Relaxed structures: PdAuIn4Sb4

Films of PdAuIn4Sb4 with (010) faces were cut to different thicknesses. Each has the bulk's composition, and bare surfaces. Indices refer to the conventional cell of the ordered crystal (C222). The in-plane lattice was held at the bulk's, and all atoms relaxed.

The (010) surface of PdAuIn4Sb4 (C222), 5.9 Å film, relaxed in PBEsol (VASP):
10
Lattice="6.4636 0 0 0 6.3661 0 0 0 16.1966" pbc="T T F"
In 4.406 2.094 6.461
In 2.058 4.272 6.461
Sb 1.098 1.162 6.645
Sb 5.365 5.204 6.645
Au 3.232 0 8.098
Pd 0 3.183 8.098
Sb 5.365 1.162 9.552
Sb 1.098 5.204 9.552
In 2.058 2.094 9.736
In 4.406 4.272 9.736

The (010) surface of PdAuIn4Sb4 (C222), 11.8 Å film, relaxed in PBEsol (VASP):
20
Lattice="6.4636 0 0 0 6.3661 0 0 0 22.1108" pbc="T T F"
In 4.418 2.142 6.478
In 2.046 4.224 6.478
Sb 1.061 1.09 6.562
Sb 5.403 5.276 6.562
Au 3.232 0 8.093
Pd 0 3.183 8.169
Sb 5.396 1.14 9.65
In 2.099 2.132 9.638
In 4.364 4.234 9.638
Sb 1.067 5.226 9.65
In 2.099 1.051 12.472
Sb 5.396 2.043 12.461
Sb 1.067 4.323 12.461
In 4.364 5.315 12.472
Pd 0 0 13.942
Au 3.232 3.183 14.018
Sb 1.061 2.093 15.549
Sb 5.403 4.273 15.549
In 4.418 1.041 15.633
In 2.046 5.325 15.633

The (010) surface of PdAuIn4Sb4 (C222), 17.7 Å film, relaxed in PBEsol (VASP):
30
Lattice="6.4636 0 0 0 6.3661 0 0 0 28.025" pbc="T T F"
In 4.429 2.163 6.508
In 2.035 4.203 6.508
Sb 1.01 1.128 6.601
Sb 5.454 5.238 6.601
Au 3.232 0 8.029
Pd 0 3.183 8.25
In 2.129 2.121 9.632
In 4.334 4.246 9.632
Sb 5.374 1.13 9.656
Sb 1.09 5.236 9.656
In 2.08 1.035 12.404
In 4.384 5.331 12.404
Sb 5.413 2.05 12.506
Sb 1.051 4.316 12.506
Pd 0 0 14.012
Au 3.232 3.183 14.012
Sb 1.051 2.05 15.519
Sb 5.413 4.316 15.519
In 4.384 1.035 15.621
In 2.08 5.331 15.621
Sb 1.09 1.13 18.369
In 4.334 2.121 18.393
In 2.129 4.246 18.393
Sb 5.374 5.236 18.369
Pd 0 3.183 19.775
Au 3.232 0 19.996
Sb 5.454 1.128 21.424
Sb 1.01 5.238 21.424
In 2.035 2.163 21.517
In 4.429 4.203 21.517
